Relaxed structures: Fe3TlSe3

In Fe3TlSe3, the spins of the Fe atoms were started parallel, alternating in sign from one plane of Fe to the next, or absent. The atoms, the lattice and the sizes of the moments relaxed in each state.

Fe3TlSe3 (P63/m), spins ferromagnetic, relaxed in PBE (GPAW):
{"group": "P6_3/m", "cell": {"a": 8.946, "c": 4.199}, "sites": [["Fe", "6h", 0.023, 0.1741, 0.75], ["Se", "6h", 0.0459, 0.336, 0.25], ["Tl", "2d", "1/3", "2/3", 0.75]]}

Fe3TlSe3 (P63/m), spins alternating (0001) planes, relaxed in PBE (GPAW):
{"group": "P6_3/m", "cell": {"a": 8.942, "c": 4.262}, "sites": [["Fe", "6h", 0.0212, 0.8483, 0.75], ["Se", "6h", 0.0451, 0.7083, 0.25], ["Tl", "2d", "1/3", "2/3", 0.75]]}

Fe3TlSe3 (P63/m), no spin, relaxed in PBE (GPAW):
{"group": "P6_3/m", "cell": {"a": 8.915, "c": 4.114}, "sites": [["Fe", "6h", 0.0206, 0.1689, 0.75], ["Se", "6h", 0.0414, 0.3289, 0.25], ["Tl", "2d", "1/3", "2/3", 0.75]]}
